Computed properties of Mn4Fe2Si5Ge (Imm2)

Mn4Fe2Si5Ge was modelled from Mn2FeGe3 (Cmmm) by replacing 83.3% of the Ge by Si in an ordered pattern.

The geometry is from r2SCAN (500 eV cutoff) under symmetry constraints. Values from PBEsol and the machine-learned potential SevenNet-0 follow a separate relaxation.

Computing times, on virtual CPUs of a shared Intel Xeon server
Method | k-points | One run
r2SCAN | 7×7×7 | 4.3 min on 6 CPUs
PBEsol | 7×7×7 | 7.1 min on 2 CPUs
SevenNet-0 | n/a | 1 s on 1 CPU
PBEsol+DMFT (w2dynamics) | 8×8×8 | not given
One run is the wall time to compute the 12-atom cell from scratch, at fixed geometry with those k-points, plus any analysis of its bands, orbitals and charges, which differs between methods. DMFT's k-points and times are for primitive cells, which can have fewer atoms, and one run covers its bands and all the iterations of its loop.

r2SCAN tends to overstate a metal's moments. The formation energy's elemental references include antiferromagnetic fcc Mn. Bulk Mn4Fe2Si5Ge was computed with parallel spins. At its relaxed geometry under PBEsol, the lower of two antiparallel starts ends within 15 meV per magnetic atom, so the true order is left open. That test may not hold for r2SCAN, which finds much larger moments.

{"space_group": "Imm2 (No. 44)", "abc_angstrom": [4.942, 7.949, 8.403], "angles": [90, 90, 90], "sites": [["Mn", "8e", 0.2485, 0.2475, 0.2495], ["Fe", "4d", 0, 0.2526, 0.0011], ["Si", "4d", 0, 0.2497, 0.4999], ["Si", "2b", 0, 0.5, 0.163], ["Si", "2a", 0, 0, 0.1694], ["Si", "2b", 0.5, 0, 0.3343], ["Ge", "2a", 0, 0, 0.8331]]}

Property | Method and value
Formation energy (eV/atom) | r2SCAN gives −0.177, PBEsol gives −0.321, SevenNet-0 gives −0.294
Spin moment per atom (μB) | r2SCAN gives 0.93, PBEsol gives 0.79
Volume per atom (Å³) | r2SCAN gives 13.75, PBEsol gives 13.34, SevenNet-0 gives 13.90
Bulk modulus (GPa) | SevenNet-0 gives 187

It has no band gap in r2SCAN, and the states at the Fermi level are mainly Mn d and Fe d. Dynamical mean-field theory (PBEsol+DMFT in w2dynamics; U = 6.6 eV and J = 0.82 eV on Fe d; U = 6 eV and J = 0.76 eV on Mn d) describes the paramagnet at 600 K. Such results depend on U and J. The paramagnet is a bad metal, in which d electrons of Mn scatter too strongly to form quasiparticles, so it has no mass enhancement. It has unscreened d moments of up to 1.5 μB.

At 0 K, r2SCAN finds no imaginary vibration at the zone centre. Its r2SCAN energy of mixing from Mn2FeGe3 and Mn2FeSi3 in the Cmmm structure is +12 meV/atom.